Relaxed structures: Fe5Co3PtNi

Biaxial strain was applied to Fe5Co3PtNi in the (001) plane. Positive strain is tensile. Indices refer to the conventional cell of the ordered crystal (Amm2). The atoms and the rest of the lattice relaxed, so that the only stress is the imposed one.

Fe5Co3PtNi (Amm2), -2% biaxial strain in the (001) plane, spin-polarized, relaxed in PBEsol (VASP):
{"group": "Amm2", "cell": {"a": 3.481, "b": 3.551, "c": 18.127}, "sites": [["Co", "2b", 0.5, 0, 0.2982], ["Co", "2b", 0.5, 0, 0.7016], ["Co", "2b", 0.5, 0, 0.8954], ["Fe", "2a", 0, 0, 0.2019], ["Fe", "2a", 0, 0, 0.3944], ["Fe", "2a", 0, 0, 0.6063], ["Fe", "2a", 0, 0, 0.7982], ["Fe", "2a", 0, 0, 0.9995], ["Ni", "2b", 0.5, 0, 0.1039], ["Pt", "2b", 0.5, 0, 0.5006]]}

Fe5Co3PtNi (Amm2), -1% biaxial strain in the (001) plane, spin-polarized, relaxed in PBEsol (VASP):
{"group": "Amm2", "cell": {"a": 3.516, "b": 3.588, "c": 17.858}, "sites": [["Co", "2b", 0.5, 0, 0.2981], ["Co", "2b", 0.5, 0, 0.7019], ["Co", "2b", 0.5, 0, 0.895], ["Fe", "2a", 0, 0, 0.2022], ["Fe", "2a", 0, 0, 0.394], ["Fe", "2a", 0, 0, 0.6068], ["Fe", "2a", 0, 0, 0.7981], ["Fe", "2a", 0, 0, 0.9992], ["Ni", "2b", 0.5, 0, 0.1041], ["Pt", "2b", 0.5, 0, 0.5006]]}

Fe5Co3PtNi (Amm2), +1% biaxial strain in the (001) plane, spin-polarized, relaxed in PBEsol (VASP):
{"group": "Amm2", "cell": {"a": 3.587, "b": 3.66, "c": 17.31}, "sites": [["Co", "2b", 0.5, 0, 0.2978], ["Co", "2b", 0.5, 0, 0.7027], ["Co", "2b", 0.5, 0, 0.8941], ["Fe", "2a", 0, 0, 0.203], ["Fe", "2a", 0, 0, 0.3931], ["Fe", "2a", 0, 0, 0.6076], ["Fe", "2a", 0, 0, 0.798], ["Fe", "2a", 0, 0, 0.9985], ["Ni", "2b", 0.5, 0, 0.1047], ["Pt", "2b", 0.5, 0, 0.5005]]}

Fe5Co3PtNi (Amm2), +2% biaxial strain in the (001) plane, spin-polarized, relaxed in PBEsol (VASP):
{"group": "Amm2", "cell": {"a": 3.623, "b": 3.696, "c": 17.018}, "sites": [["Co", "2b", 0.5, 0, 0.2976], ["Co", "2b", 0.5, 0, 0.7033], ["Co", "2b", 0.5, 0, 0.8934], ["Fe", "2a", 0, 0, 0.2034], ["Fe", "2a", 0, 0, 0.3925], ["Fe", "2a", 0, 0, 0.6082], ["Fe", "2a", 0, 0, 0.7979], ["Fe", "2a", 0, 0, 0.9982], ["Ni", "2b", 0.5, 0, 0.1052], ["Pt", "2b", 0.5, 0, 0.5005]]}

Fe5Co3PtNi (Amm2), +2% biaxial strain in the (001) plane, other dimensions held, spin-polarized, relaxed in PBEsol (VASP):
{"group": "Amm2", "cell": {"a": 3.623, "b": 3.696, "c": 17.581}, "sites": [["Co", "2b", 0.5, 0, 0.2978], ["Co", "2b", 0.5, 0, 0.7029], ["Co", "2b", 0.5, 0, 0.8941], ["Fe", "2a", 0, 0, 0.203], ["Fe", "2a", 0, 0, 0.3931], ["Fe", "2a", 0, 0, 0.6077], ["Fe", "2a", 0, 0, 0.798], ["Fe", "2a", 0, 0, 0.9985], ["Ni", "2b", 0.5, 0, 0.1046], ["Pt", "2b", 0.5, 0, 0.5005]]}
